Crystal record: Ni2AlAs (Pmn21)

Ni2AlAs was modelled from Ni2GaAs (Pmn21; itself made from NiSi by substitution) by replacing Ga by Al.

The geometry is from PBE (VASP, 450 eV cutoff) under symmetry constraints. Values from the machine-learned potential MACE-MPA-0, r2SCAN (our DFT code) and LDA (our DFT code) follow a separate relaxation.

Computing times, on virtual CPUs of a shared Intel Xeon (Granite Rapids) server
Method | k-points | One run
PBE (VASP) | 12×7×7 | not given
LDA (our DFT code) | 12×7×7 | 71 s on 1 CPU
r2SCAN (our DFT code) | 12×7×7 | 2.7 min on 2 CPUs
MACE-MPA-0 | n/a | under 1 s on 1 CPU
One run is the wall time to compute the 8-atom cell from scratch, at fixed geometry with those k-points, plus any analysis of its bands, orbitals and charges, which differs between methods.

The density of states is a broadened average over interpolated bands, and can be 20% or more from the value at the Fermi level itself. In a related crystal, the density of states at E_F still moved on a denser k-mesh. The properties listed below are for a state with no moment on Ni.

{"space_group": "Pmn21 (No. 31)", "abc_angstrom": [3.532, 5.381, 5.704], "angles": [90, 90, 90], "sites": [["Ni", "2a", 0, 0.769, 0.8118], ["Ni", "2a", 0, 0.2523, 0.6807], ["Al", "2a", 0, 0.4402, 0.0946], ["As", "2a", 0, 0.9211, 0.413]]}

At 0 K, MACE-MPA-0 finds no imaginary vibration in a supercell of 32 atoms.

Formation energy (eV/atom): PBE gives −0.415, MACE-MPA-0 gives −0.396, r2SCAN gives −0.406, LDA gives −0.473
Volume per atom (Å³): PBE gives 13.55, MACE-MPA-0 gives 13.53, r2SCAN gives 13.17, LDA gives 12.64
Bulk modulus (GPa): MACE-MPA-0 gives 132
Density of states at E_F (states/eV per atom): PBE gives 0.34, r2SCAN gives 0.32, LDA gives 0.30

It has no band gap in PBE.